Relaxed structures: La6SiGe2Se3

In La6SiGe2Se3, one Ge atom in 6 was replaced by P, Sn or Sb. All runs used one cell of 36 atoms, in which the atoms and the lattice relaxed.

La6SiGe2Se3 (P-1), relaxed in r2SCAN:
{"group": "P-1", "cell": {"a": 4.394, "b": 8.812, "c": 9.844, "alpha": 103.12, "beta": 102.89, "gamma": 90.01}, "sites": [["Ge", "2i", 0.3334, 0.6668, 0.6667], ["La", "2i", 0.1638, 0.089, 0.3276], ["La", "2i", 0.169, 0.5772, 0.338], ["La", "2i", 0.4977, 0.7568, 0.9953], ["Se", "1c", 0, 0.5, 0], ["Se", "2i", 0.3333, 0.1667, 0.6666], ["Si", "1a", 0, 0, 0]]}

La6SiGe2Se3 (P-1), relaxed in PBEsol:
{"group": "P-1", "cell": {"a": 4.324, "b": 8.65, "c": 9.664, "alpha": 76.94, "beta": 77.13, "gamma": 89.96}, "sites": [["Ge", "2i", 0.3333, 0.6668, 0.3333], ["La", "2i", 0.165, 0.0862, 0.6703], ["La", "2i", 0.1678, 0.5799, 0.6642], ["La", "2i", 0.4989, 0.7546, 0.0024], ["Se", "1c", 0, 0.5, 0], ["Se", "2i", 0.3332, 0.1667, 0.3335], ["Si", "1a", 0, 0, 0]]}

La6SiGe2Se3 (P-1), relaxed in r2SCAN+rVV10:
{"group": "P-1", "cell": {"a": 4.375, "b": 8.768, "c": 9.796, "alpha": 76.91, "beta": 77.1, "gamma": 89.98}, "sites": [["Ge", "2i", 0.3333, 0.6668, 0.3333], ["La", "2i", 0.1641, 0.0884, 0.6718], ["La", "2i", 0.1688, 0.5778, 0.6624], ["La", "2i", 0.4979, 0.7562, 0.0042], ["Se", "1c", 0, 0.5, 0], ["Se", "2i", 0.3333, 0.1668, 0.3334], ["Si", "1a", 0, 0, 0]]}

P substituting for Ge in La6SiGe2Se3 (P-1), 1 in 6, relaxed in r2SCAN:
36
Lattice="-2.0475 4.3863 8.5463 -9.5777 6.5836 -0.0081 -9.5716 -6.5746 -0.007" pbc="T T T"
Si -9.577 2.201 -0.008
La -16.192 0.007 0.746
La -6.617 -2.19 0.758
La -6.623 2.196 0.76
Se -13.111 -0.004 1.42
Se -3.532 2.204 1.418
Se -13.11 4.392 1.415
La -10.026 -4.381 2.074
La -10.025 0.006 2.067
La -10.03 4.39 2.069
Ge -7.065 -0.001 2.842
Ge -16.628 2.19 2.847
Ge -7.061 4.402 2.854
La -13.689 -2.177 3.622
La -4.102 0.002 3.611
La -13.69 2.188 3.617
Se -10.612 -2.179 4.268
Se -10.616 2.189 4.267
Se -10.586 6.584 4.269
La -7.522 2.193 4.929
La -17.098 4.395 4.92
La -7.498 6.582 4.922
P -14.13 0.006 5.687
Ge -4.558 2.213 5.695
Ge -14.129 4.374 5.69
La -11.192 0.005 6.467
La -11.166 4.394 6.459
La -11.168 8.775 6.46
Se -8.102 0.003 7.113
Se -17.646 2.191 7.107
Se -8.071 4.398 7.116
La -14.563 2.188 7.757
La -4.99 4.399 7.77
La -14.579 6.585 7.775
Si -11.632 -2.177 8.527
Si -11.629 2.184 8.527

P substituting for Ge in La6SiGe2Se3 (P-1), 1 in 6, relaxed in PBEsol:
36
Lattice="-2.006 4.3137 8.3951 -9.4134 6.4793 -0.0175 -9.4054 -6.4677 -0.0125" pbc="T T T"
Si -9.412 2.168 -0.016
La -6.476 -2.156 0.715
La -15.888 0.008 0.696
La -6.484 2.161 0.719
Se -12.883 -0.005 1.379
Se -3.473 2.171 1.395
Se -12.885 4.323 1.378
La -9.877 0.006 2.04
La -9.884 4.322 2.044
La -9.876 -4.308 2.051
Ge -6.94 -0.002 2.788
Ge -16.344 2.159 2.779
Ge -6.94 4.327 2.794
La -13.425 -2.126 3.54
La -3.998 0.001 3.526
La -13.425 2.138 3.528
Se -10.42 -2.145 4.186
Se -10.424 2.156 4.183
Se -10.399 6.478 4.185
La -16.825 4.326 4.843
La -7.414 2.159 4.861
La -7.373 6.476 4.858
P -13.882 0.006 5.578
Ge -4.475 2.174 5.593
Ge -13.881 4.306 5.578
La -10.987 0.005 6.321
La -10.945 4.322 6.317
La -10.948 8.634 6.317
Se -7.956 0.002 6.982
Se -17.34 2.158 6.969
Se -7.93 4.324 6.985
La -14.327 2.138 7.62
La -4.921 4.342 7.645
La -14.349 6.479 7.647
Si -11.419 -2.146 8.376
Si -11.418 2.154 8.372

P substituting for Ge in La6SiGe2Se3 (P-1), 1 in 6, relaxed in r2SCAN+rVV10:
36
Lattice="-2.0354 4.3669 8.5067 -9.5333 6.556 -0.0117 -9.5263 -6.5459 -0.0094" pbc="T T T"
Si -9.532 2.192 -0.011
La -6.579 -2.181 0.748
La -16.11 0.008 0.733
La -6.586 2.187 0.75
Se -13.049 -0.003 1.408
Se -3.516 2.195 1.411
Se -13.049 4.374 1.404
La -9.983 -4.361 2.067
La -9.983 0.006 2.059
La -9.988 4.372 2.062
Ge -7.031 -0.001 2.827
Ge -16.55 2.182 2.828
Ge -7.027 4.383 2.838
La -13.619 -2.165 3.598
La -4.076 0.002 3.59
La -13.62 2.177 3.592
Se -10.56 -2.169 4.246
Se -10.564 2.18 4.244
Se -10.535 6.556 4.246
La -7.491 2.184 4.909
La -17.021 4.377 4.896
La -7.465 6.554 4.902
P -14.063 0.006 5.657
Ge -4.535 2.202 5.667
Ge -14.061 4.356 5.659
La -11.134 0.004 6.429
La -11.106 4.375 6.42
La -11.109 8.738 6.422
Se -8.061 0.002 7.078
Se -17.562 2.182 7.069
Se -8.032 4.379 7.081
La -14.498 2.177 7.72
La -4.97 4.382 7.737
La -14.515 6.557 7.739
Si -11.574 -2.169 8.486
Si -11.571 2.176 8.485

Sn substituting for Ge in La6SiGe2Se3 (P-1), 1 in 6, relaxed in r2SCAN:
36
Lattice="-2.0557 4.407 8.5891 -9.6204 6.6135 -0.0086 -9.6195 -6.6123 -0.0059" pbc="T T T"
Si -9.621 -2.198 0
Si -9.618 2.204 -0.007
Si -9.616 6.61 -0.005
La -6.66 -2.198 0.764
La -16.273 0 0.762
La -6.655 2.199 0.751
Se -13.17 0.021 1.434
Se -3.55 2.184 1.419
Se -13.17 4.409 1.422
La -10.073 -4.407 2.072
La -10.07 0.006 2.09
La -10.065 4.403 2.077
Ge -16.724 2.208 2.846
Ge -7.097 4.403 2.85
Ge -7.101 0.001 2.857
La -13.725 -2.272 3.563
La -4.133 0 3.63
La -13.73 2.269 3.57
Se -10.638 -2.211 4.287
Se -10.637 2.212 4.289
Se -10.676 6.611 4.278
La -7.548 2.207 4.947
La -17.171 4.405 4.94
La -7.646 6.612 4.926
Sn -14.196 0 5.72
Ge -4.575 2.197 5.724
Ge -14.198 4.416 5.719
La -11.129 0 6.519
La -11.227 4.404 6.499
La -11.224 8.82 6.497
Se -17.755 2.21 7.146
Se -8.097 0 7.162
Se -8.136 4.4 7.15
La -14.634 6.611 7.814
La -14.662 2.271 7.875
La -5.038 4.342 7.874

Sn substituting for Ge in La6SiGe2Se3 (P-1), 1 in 6, relaxed in PBEsol:
36
Lattice="-2.0172 4.3345 8.4313 -9.4502 6.5124 -0.0147 -9.443 -6.502 -0.0074" pbc="T T T"
Si -9.448 -2.162 -0.006
Si -9.442 2.175 -0.011
Si -9.448 6.511 -0.015
La -6.512 -2.163 0.724
La -15.956 0.009 0.719
La -6.51 2.167 0.712
Se -12.935 0.031 1.409
Se -3.486 2.145 1.384
Se -12.936 4.345 1.389
La -9.913 -4.334 2.05
La -9.914 0.01 2.065
La -9.913 4.34 2.053
Ge -6.975 0.002 2.801
Ge -16.419 2.177 2.791
Ge -6.969 4.339 2.797
La -13.445 -2.231 3.47
La -4.034 0 3.539
La -13.453 2.24 3.481
Se -10.445 -2.172 4.205
Se -10.446 2.179 4.206
Se -10.491 6.509 4.194
La -7.437 2.174 4.876
La -16.887 4.343 4.866
La -7.539 6.51 4.857
Sn -13.939 0.005 5.61
Ge -4.491 2.163 5.615
Ge -13.943 4.349 5.611
La -10.898 0.001 6.375
La -10.999 4.337 6.357
La -11 8.681 6.352
Se -7.942 0.002 7.028
Se -17.431 2.181 7.01
Se -7.987 4.332 7.016
La -4.971 4.271 7.746
La -14.391 6.511 7.689
La -14.422 2.24 7.75

Sn substituting for Ge in La6SiGe2Se3 (P-1), 1 in 6, relaxed in r2SCAN+rVV10:
36
Lattice="-2.0428 4.3873 8.5488 -9.5733 6.5841 -0.0118 -9.5724 -6.5829 -0.0089" pbc="T T T"
Si -9.574 -2.189 -0.004
Si -9.57 2.195 -0.01
Si -9.569 6.581 -0.01
La -16.187 0 0.749
La -6.616 2.189 0.741
La -6.621 -2.189 0.754
Se -13.106 0.023 1.425
Se -3.532 2.173 1.409
Se -13.106 4.39 1.411
La -10.028 -4.388 2.064
La -10.026 0.006 2.082
La -10.021 4.384 2.069
Ge -7.066 0 2.842
Ge -16.64 2.197 2.829
Ge -7.061 4.384 2.835
La -13.651 -2.261 3.537
La -13.655 2.259 3.546
La -4.107 0 3.607
Se -10.585 -2.201 4.263
Se -10.584 2.202 4.266
Se -10.624 6.582 4.254
La -7.515 2.197 4.926
La -17.09 4.386 4.917
La -7.613 6.583 4.906
Sn -14.125 0 5.688
Ge -4.551 2.187 5.695
Ge -14.127 4.395 5.689
La -11.067 0 6.479
La -11.164 4.385 6.46
La -11.162 8.781 6.457
Se -8.053 0 7.126
Se -17.664 2.2 7.108
Se -8.093 4.381 7.115
La -14.594 2.261 7.839
La -5.017 4.323 7.839
La -14.564 6.582 7.778

Sb substituting for Ge in La6SiGe2Se3 (P-1), 1 in 6, relaxed in r2SCAN:
36
Lattice="-2.0394 4.4122 8.5804 -9.6144 6.6229 -0.0262 -9.609 -6.6151 -0.0242" pbc="T T T"
Si -9.617 -2.204 -0.025
Si -9.609 2.211 -0.025
La -16.255 0.003 0.731
La -6.652 2.2 0.737
La -6.656 -2.192 0.752
Se -13.161 0.026 1.422
Se -3.54 2.187 1.398
Se -13.158 4.418 1.397
La -10.059 -4.406 2.053
La -10.055 0.013 2.072
La -10.05 4.404 2.056
Ge -7.092 0.002 2.841
Ge -16.698 2.211 2.82
Ge -7.083 4.417 2.842
La -13.718 -2.286 3.537
La -13.728 2.292 3.543
La -4.128 0.002 3.624
Se -10.634 -2.201 4.269
Se -10.637 2.21 4.271
Se -10.661 6.621 4.254
La -7.533 2.209 4.931
La -17.151 4.419 4.905
La -7.638 6.621 4.89
Sb -14.175 0.005 5.688
Ge -4.562 2.208 5.709
Ge -14.176 4.417 5.692
La -11.103 0.004 6.514
La -11.206 4.416 6.473
La -11.203 8.829 6.473
Se -8.077 0.004 7.144
Se -17.713 2.211 7.104
Se -8.102 4.415 7.127
La -14.622 2.295 7.841
La -14.604 6.623 7.779
La -5.003 4.333 7.859
Si -11.65 -2.201 8.553

Sb substituting for Ge in La6SiGe2Se3 (P-1), 1 in 6, relaxed in PBEsol:
36
Lattice="-1.9964 4.3394 8.4269 -9.4477 6.518 -0.0365 -9.4407 -6.5078 -0.0308" pbc="T T T"
Si -9.447 -2.165 -0.031
Si -9.439 2.177 -0.033
La -6.51 -2.161 0.708
La -15.947 0.006 0.678
La -6.509 2.168 0.696
Se -12.932 0.03 1.388
Se -3.478 2.148 1.365
Se -12.929 4.348 1.359
La -9.907 -4.335 2.029
La -9.906 0.012 2.042
La -9.904 4.339 2.03
Ge -6.968 0.002 2.784
Ge -16.407 2.178 2.753
Ge -6.96 4.345 2.783
La -13.448 -2.236 3.448
La -4.026 0 3.532
La -13.456 2.246 3.456
Se -10.442 -2.166 4.185
Se -10.445 2.176 4.185
Se -10.478 6.515 4.168
La -16.873 4.351 4.826
La -7.516 6.515 4.826
La -7.423 2.173 4.86
Sb -13.922 0.005 5.575
Ge -4.477 2.169 5.602
Ge -13.925 4.348 5.579
La -10.981 4.345 6.33
La -10.979 8.685 6.327
La -10.891 0.003 6.363
Se -7.922 0.002 7.011
Se -17.399 2.177 6.964
Se -7.956 4.342 6.994
La -14.384 2.246 7.705
La -4.935 4.273 7.728
La -14.367 6.518 7.653
Si -11.436 -2.168 8.395

Sb substituting for Ge in La6SiGe2Se3 (P-1), 1 in 6, relaxed in r2SCAN+rVV10:
36
Lattice="-2.0263 4.3929 8.5393 -9.5686 6.5955 -0.0306 -9.5622 -6.5863 -0.0275" pbc="T T T"
Si -9.571 -2.194 -0.029
Si -9.562 2.202 -0.029
La -6.616 -2.184 0.742
La -16.171 0.005 0.717
La -6.613 2.192 0.727
Se -13.097 0.028 1.412
Se -3.523 2.176 1.387
Se -13.095 4.4 1.384
La -10.015 -4.387 2.045
La -10.008 4.387 2.047
La -10.011 0.013 2.063
Ge -7.057 0.002 2.825
Ge -16.617 2.203 2.8
Ge -7.048 4.398 2.826
La -13.645 -2.273 3.511
La -13.655 2.281 3.519
La -4.101 0.001 3.6
Se -10.581 -2.191 4.245
Se -10.584 2.201 4.247
Se -10.611 6.593 4.228
La -7.5 2.2 4.91
La -17.072 4.401 4.88
La -7.603 6.593 4.87
Sb -14.104 0.005 5.655
Ge -4.538 2.198 5.679
Ge -14.106 4.399 5.66
La -11.144 4.397 6.432
La -11.141 8.791 6.432
La -11.044 0.004 6.473
Se -8.032 0.004 7.108
Se -17.624 2.202 7.064
Se -8.059 4.396 7.09
La -14.537 6.596 7.741
La -14.555 2.283 7.802
La -4.982 4.317 7.822
Si -11.59 -2.192 8.508
